Relaxed structures: Sc4PAsSb2

One point defect at a time was put into Sc4PAsSb2: As-on-P antisite; As interstitial. The perfect cell has 32 atoms. Its lattice was held, and the atoms relaxed.

A neutral As-on-P antisite in Sc4PAsSb2 (P2/m), 32-atom cell, relaxed in r2SCAN:
{"group": "C2/m", "cell": {"a": 13.687, "b": 15.813, "c": 8.032, "beta": 124.6}, "sites": [["As", "2c", 0, 0, 0.5], ["As", "8j", 0.2498, 0.3748, 0.5001], ["P", "2d", 0, 0.5, 0.5], ["P", "4h", 0, 0.2504, 0.5], ["Sb", "2a", 0, 0, 0], ["Sb", "2b", 0, 0.5, 0], ["Sb", "4g", 0, 0.2517, 0], ["Sb", "8j", 0.25, 0.125, 0.0001], ["Sc", "4i", 0.2403, 0.5, 0.7266], ["Sc", "4i", 0.2433, 0, 0.7289], ["Sc", "8j", 0.0066, 0.3753, 0.2769], ["Sc", "8j", 0.007, 0.1271, 0.2727], ["Sc", "8j", 0.2399, 0.25, 0.7262]]}

A neutral As-on-P antisite in Sc4PAsSb2 (P2/m), 32-atom cell, relaxed in PBEsol:
{"group": "C2/m", "cell": {"a": 13.491, "b": 15.565, "c": 7.953, "beta": 124.46}, "sites": [["As", "2c", 0, 0, 0.5], ["As", "8j", 0.2498, 0.3748, 0.5001], ["P", "2d", 0, 0.5, 0.5], ["P", "4h", 0, 0.2504, 0.5], ["Sb", "2a", 0, 0, 0], ["Sb", "2b", 0, 0.5, 0], ["Sb", "4g", 0, 0.2521, 0], ["Sb", "8j", 0.2499, 0.1249, 0], ["Sc", "4i", 0.2395, 0.5, 0.725], ["Sc", "4i", 0.2428, 0, 0.7276], ["Sc", "8j", 0.007, 0.3754, 0.2787], ["Sc", "8j", 0.0075, 0.1273, 0.2741], ["Sc", "8j", 0.2392, 0.25, 0.7249]]}

A neutral As interstitial in Sc4PAsSb2 (P2/m), 32-atom cell, relaxed in r2SCAN:
33
Lattice="-4.5668 0 -6.6069 6.8433 7.9064 -0.0067 6.8433 -7.9064 -0.0067" pbc="T T T"
Sb 2.139 -4.269 -6.598
Sb 5.947 -1.977 -6.59
Sb 2.139 0.316 -6.598
Sc 3.461 5.93 -4.877
Sc 3.496 -5.991 -4.754
Sc 6.811 -4.042 -4.778
Sc -0.082 -0.015 -4.785
Sc 6.811 0.089 -4.778
Sc 3.496 2.038 -4.754
Sc 6.761 3.968 -4.792
Sc 3.545 -1.977 -4.44
As 7.985 -1.977 -3.51
P 4.539 4.01 -3.358
P 4.539 7.85 -3.358
P 4.582 -4.021 -3.273
As 1.152 -1.977 -3.321
P 4.582 0.067 -3.273
As 1.158 1.939 -3.317
As 8.001 2.014 -3.324
Sc 5.639 -6.042 -1.956
Sc 5.639 2.089 -1.956
Sc 5.701 -1.977 -1.92
Sc 9.148 0 -1.915
Sc 2.305 3.953 -1.909
Sc 5.716 5.93 -1.945
Sc 2.294 -3.951 -1.789
Sc 2.294 -0.002 -1.789
As 7.896 -1.977 -0.346
Sb 10.264 1.963 -0.052
Sb 3.485 -1.977 -0.042
Sb 13.654 0.005 -0.043
Sb 3.42 1.99 -0.045
Sb 6.811 3.948 -0.036

A neutral As interstitial in Sc4PAsSb2 (P2/m), 32-atom cell, relaxed in PBEsol:
33
Lattice="-4.5042 0 -6.5552 6.7454 7.7824 -0.0038 6.7454 -7.7824 -0.0038" pbc="T T T"
Sb 2.098 -4.218 -6.537
Sb 5.886 -1.946 -6.52
Sb 2.098 0.326 -6.537
Sc 3.415 5.837 -4.821
Sc 3.454 -5.905 -4.695
Sc 6.699 -3.997 -4.709
Sc -0.092 -0.02 -4.73
Sc 6.699 0.105 -4.709
Sc 3.454 2.014 -4.695
Sc 6.653 3.911 -4.733
Sc 3.508 -1.946 -4.438
As 7.861 -1.946 -3.483
As 1.146 -1.946 -3.304
As 1.146 1.894 -3.286
As 7.891 1.997 -3.29
P 4.469 3.959 -3.326
P 4.469 7.715 -3.326
P 4.507 -3.963 -3.239
P 4.507 0.071 -3.239
Sc 5.556 -5.959 -1.952
Sc 5.556 2.067 -1.952
Sc 5.602 -1.946 -1.922
Sc 9.019 0.007 -1.904
Sc 2.274 3.884 -1.9
Sc 5.642 5.837 -1.94
Sc 2.263 -3.874 -1.785
Sc 2.263 -0.017 -1.785
As 7.796 -1.946 -0.397
Sb 3.443 -1.946 -0.037
Sb 13.448 0.006 -0.029
Sb 10.119 1.94 -0.05
Sb 3.374 1.951 -0.046
Sb 6.703 3.886 -0.025
